Crystal record: Ca2GaAl (R3m)

This crystal was modelled from Ba2GaAl (R3m) by replacing Ba by Ca.

We optimised the atoms and lattice with plane-wave rVV10 in our DFT code, keeping the symmetry. We then ran the hybrid HISS (our DFT code) on the result. For comparison we relaxed it with the hybrid HSE06+D3(BJ) (our DFT code) and r2SCAN+D3(BJ) (our DFT code).

Computing times, on virtual CPUs of a shared AMD EPYC server
Method | k-points | One run
rVV10 (our DFT code) | 9×9×9 | 45 s on 1 CPU
r2SCAN-L (VASP) | 9×9×9 | not given
r2SCAN+D3(BJ) (our DFT code) | 9×9×9 | 35 s on 1 CPU
HISS (our DFT code) | 7×7×7 | 52 s on 4 CPUs
HSE06+D3(BJ) (our DFT code) | 7×7×7 | 35 s on 4 CPUs
One run is the wall time to compute the 4-atom cell from scratch, at fixed geometry with those k-points, plus any analysis of its bands, orbitals and charges, which differs between methods.

The cell's proportions changed by 23% as it relaxed. HSE06+D3(BJ) (our DFT code): In tests on layered crystals, this functional made a layer's own lattice about 1% too small, and put the layers about 3% too close. HSE06+D3(BJ) tends to make a metal's bands too wide and its moments too large, so a GGA is often nearer to measurement. HISS tends to make a metal's bands too wide and its moments too large, so a GGA is often nearer to measurement. HISS is a doubly range-separated hybrid on PBE, with exact exchange only at middle range. The density of states is a broadened average over interpolated bands, and can be 20% or more from the value at the Fermi level itself. The geometry comes from the rVV10 functional, which tends to make lattice constants too large, by up to about 3%.

Formation energy (eV/atom): rVV10 gives −0.256, HSE06+D3(BJ) gives −0.276, r2SCAN+D3(BJ) gives −0.333
Volume per atom (Å³): rVV10 gives 29.70, HSE06+D3(BJ) gives 29.01, r2SCAN+D3(BJ) gives 29.86
Bulk modulus (GPa): HSE06+D3(BJ) gives 31, r2SCAN+D3(BJ) gives 31
Density of states at E_F (states/eV per atom): rVV10 gives 0.63, HSE06+D3(BJ) gives 0.37, r2SCAN+D3(BJ) gives 0.48, HISS gives 0.41
Shear modulus (GPa): HSE06+D3(BJ) gives 22, r2SCAN+D3(BJ) gives 21
Highest phonon at Γ (cm⁻¹): rVV10 gives 318, HSE06+D3(BJ) gives 363, r2SCAN+D3(BJ) gives 353

It has no band gap in rVV10. It has none in HISS or HSE06+D3(BJ) either.

At 0 K, rVV10 finds no imaginary vibration at the zone centre.

Trigonal, R3m (No. 160, hexagonal axes), with a = 4.356 Å, c = 21.691 Å
Al 3a (0, 0, 0.7621)
Ga 3a (0, 0, 0.4124)
Ca 3a (0, 0, 0.9945), 3a (0, 0, 0.1840)